Relaxed structures: Mn5Al6

In Mn5Al6, every Mn atom was replaced by Co, Ni or Cu. Each began in the structure of Mn5Al6, and the atoms and the lattice relaxed within its symmetry.

Mn5Al6 (Immm), spin-polarized, relaxed in r2SCAN:
{"group": "Immm", "cell": {"a": 4.122, "b": 6.221, "c": 12.16}, "sites": [["Al", "4h", 0, 0.2205, 0.5], ["Al", "8l", 0, 0.2704, 0.155], ["Mn", "2a", 0, 0, 0], ["Mn", "4i", 0, 0, 0.313], ["Mn", "4j", 0, 0.5, 0.3405]]}

Mn5Al6 (Immm), spin-polarized, relaxed in r2SCAN+rVV10:
{"group": "Immm", "cell": {"a": 4.113, "b": 6.206, "c": 12.127}, "sites": [["Al", "4h", 0, 0.2203, 0.5], ["Al", "8l", 0, 0.2707, 0.1548], ["Mn", "2a", 0, 0, 0], ["Mn", "4i", 0, 0, 0.3126], ["Mn", "4j", 0, 0.5, 0.3406]]}

Mn5Al6 (Immm), spin-polarized, relaxed in HSE12s (doubtful):
{"group": "Immm", "cell": {"a": 4.435, "b": 6.227, "c": 13.199}, "sites": [["Al", "4h", 0, 0.2202, 0.5], ["Al", "8l", 0, 0.2687, 0.1556], ["Mn", "2a", 0, 0, 0], ["Mn", "4i", 0, 0, 0.3225], ["Mn", "4j", 0, 0.5, 0.338]]}

Co5Al6 (Immm), relaxed in PBEsol:
{"group": "Immm", "cell": {"a": 4.003, "b": 5.556, "c": 11.976}, "sites": [["Al", "4h", 0, 0.2368, 0.5], ["Al", "8l", 0, 0.2569, 0.1632], ["Co", "2a", 0, 0, 0], ["Co", "4i", 0, 0, 0.327], ["Co", "4j", 0, 0.5, 0.3376]]}

Co5Al6 (Immm), relaxed in r2SCAN+rVV10:
{"group": "Immm", "cell": {"a": 3.994, "b": 5.555, "c": 11.957}, "sites": [["Al", "4h", 0, 0.2363, 0.5], ["Al", "8l", 0, 0.257, 0.1634], ["Co", "2a", 0, 0, 0], ["Co", "4i", 0, 0, 0.3269], ["Co", "4j", 0, 0.5, 0.3377]]}

Co5Al6 (Immm), relaxed in HSE06:
{"group": "Immm", "cell": {"a": 3.978, "b": 5.54, "c": 11.949}, "sites": [["Al", "4h", 0, 0.2359, 0.5], ["Al", "8l", 0, 0.2568, 0.1643], ["Co", "2a", 0, 0, 0], ["Co", "4i", 0, 0, 0.3271], ["Co", "4j", 0, 0.5, 0.3387]]}

Co5Al6 (Immm), relaxed in HSE12s:
{"group": "Immm", "cell": {"a": 3.962, "b": 5.521, "c": 11.901}, "sites": [["Al", "4h", 0, 0.2363, 0.5], ["Al", "8l", 0, 0.2569, 0.1644], ["Co", "2a", 0, 0, 0], ["Co", "4i", 0, 0, 0.3267], ["Co", "4j", 0, 0.5, 0.3382]]}

Ni5Al6 (Immm), relaxed in PBEsol:
{"group": "Immm", "cell": {"a": 4.0, "b": 5.761, "c": 11.924}, "sites": [["Al", "4h", 0, 0.2361, 0.5], ["Al", "8l", 0, 0.2576, 0.1612], ["Ni", "2a", 0, 0, 0], ["Ni", "4i", 0, 0, 0.3258], ["Ni", "4j", 0, 0.5, 0.3333]]}

Ni5Al6 (Immm), relaxed in r2SCAN+rVV10:
{"group": "Immm", "cell": {"a": 3.991, "b": 5.758, "c": 11.903}, "sites": [["Al", "4h", 0, 0.236, 0.5], ["Al", "8l", 0, 0.2576, 0.1614], ["Ni", "2a", 0, 0, 0], ["Ni", "4i", 0, 0, 0.3258], ["Ni", "4j", 0, 0.5, 0.3334]]}

Ni5Al6 (Immm), relaxed in HSE06:
{"group": "Immm", "cell": {"a": 4.001, "b": 5.772, "c": 11.93}, "sites": [["Al", "4h", 0, 0.2367, 0.5], ["Al", "8l", 0, 0.2569, 0.1618], ["Ni", "2a", 0, 0, 0], ["Ni", "4i", 0, 0, 0.3263], ["Ni", "4j", 0, 0.5, 0.3334]]}

Ni5Al6 (Immm), relaxed in HSE12s:
{"group": "Immm", "cell": {"a": 3.997, "b": 5.743, "c": 11.914}, "sites": [["Al", "4h", 0, 0.238, 0.5], ["Al", "8l", 0, 0.2562, 0.1623], ["Ni", "2a", 0, 0, 0], ["Ni", "4i", 0, 0, 0.327], ["Ni", "4j", 0, 0.5, 0.3334]]}

Cu5Al6 (Immm), relaxed in PBEsol:
{"group": "Immm", "cell": {"a": 4.102, "b": 5.946, "c": 12.264}, "sites": [["Al", "4h", 0, 0.2336, 0.5], ["Al", "8l", 0, 0.2591, 0.1604], ["Cu", "2a", 0, 0, 0], ["Cu", "4i", 0, 0, 0.3285], ["Cu", "4j", 0, 0.5, 0.3335]]}

Cu5Al6 (Immm), relaxed in r2SCAN+rVV10:
{"group": "Immm", "cell": {"a": 4.104, "b": 5.91, "c": 12.273}, "sites": [["Al", "4h", 0, 0.2344, 0.5], ["Al", "8l", 0, 0.2585, 0.1607], ["Cu", "2a", 0, 0, 0], ["Cu", "4i", 0, 0, 0.3292], ["Cu", "4j", 0, 0.5, 0.3334]]}

Cu5Al6 (Immm), relaxed in HSE06:
{"group": "Immm", "cell": {"a": 4.141, "b": 5.982, "c": 12.373}, "sites": [["Al", "4h", 0, 0.2319, 0.5], ["Al", "8l", 0, 0.26, 0.1599], ["Cu", "2a", 0, 0, 0], ["Cu", "4i", 0, 0, 0.3285], ["Cu", "4j", 0, 0.5, 0.3338]]}

Cu5Al6 (Immm), relaxed in HSE12s:
{"group": "Immm", "cell": {"a": 4.15, "b": 5.998, "c": 12.397}, "sites": [["Al", "4h", 0, 0.2312, 0.5], ["Al", "8l", 0, 0.2605, 0.1597], ["Cu", "2a", 0, 0, 0], ["Cu", "4i", 0, 0, 0.3281], ["Cu", "4j", 0, 0.5, 0.334]]}
